In2CuAg (Pm)

This crystal was derived from In2CuSn (Pm; itself made from In by substitution) by replacing Sn by Ag.

The DFT code relaxed the cell in PBEsol, with the DFT code's soft PAW datasets, plane waves to 420 eV, Gaussian smearing of 0.1 eV. A copy was also relaxed with the hybrid HSE06 and the machine-learned potential PET-MAD-S 1.6.

Computing times, on virtual CPUs of a shared AMD EPYC server
Method | k-points | One run
PBEsol | 11×11×4 | 50 s on 1 CPU
r2SCAN | 11×11×4 | 53 s on 1 CPU
HISS | 9×9×3 | 1.8 min on 2 CPUs
HSE06 | 9×9×3 | 96 s on 2 CPUs
PET-MAD-S 1.6 | n/a | under 1 s on 1 CPU
One run is the wall time to compute the 4-atom cell from scratch, at fixed geometry with those k-points, plus any analysis of its bands, orbitals and charges, which differs between methods.

The cell's proportions changed by 24% as it relaxed. A machine-learned potential finds that this structure, once disturbed, distorts and gains at least 20 meV per atom. The relaxed crystal lies within 0.1 Å of the higher symmetry Amm2. In a test of crystals so near a higher symmetry, about one in twenty had stopped over 1 meV per atom short of its minimum. The Fermi velocity is from interpolated bands, which at times puts it 10 to 20% too low. HSE06 tends to make a metal's bands too wide and its moments too large, so a GGA is often nearer to measurement. The density of states is a broadened average over interpolated bands, and can be 20% or more from the value at the Fermi level itself.

data_In2CuAg
_symmetry_space_group_name_H-M 'Pm'
_symmetry_Int_Tables_number 6
_cell_length_a 3.099
_cell_length_b 3.155
_cell_length_c 7.908
_cell_angle_alpha 90
_cell_angle_beta 100.97
_cell_angle_gamma 90
loop_
_atom_site_label
_atom_site_fract_x
_atom_site_fract_y
_atom_site_fract_z
Cu1 0.8219 0.5 0.267
In1 0.2207 0 0.0591
In2 0.0396 0.5 0.7116
Ag1 0.4178 0 0.4623

Formation energy (eV/atom): PBEsol gives 0.048, HSE06 gives 0.012, PET-MAD-S 1.6 gives 0.021
Volume per atom (Å³): PBEsol gives 18.98, HSE06 gives 19.76, PET-MAD-S 1.6 gives 19.19
Density of states at E_F (states/eV per atom): PBEsol gives 0.34, HSE06 gives 0.31
Highest phonon at Γ (cm⁻¹): PBEsol gives 161, HSE06 gives 153, PET-MAD-S 1.6 gives 160
Mean Fermi velocity (10⁵ m/s): PBEsol gives 10.3, HSE06 gives 10.0

It has no band gap in PBEsol. It has none in HISS or HSE06 either.

At 0 K, PBEsol finds it unstable against strain, though HSE06 finds no imaginary vibration at the zone centre. In PBEsol it is unstable against its elements.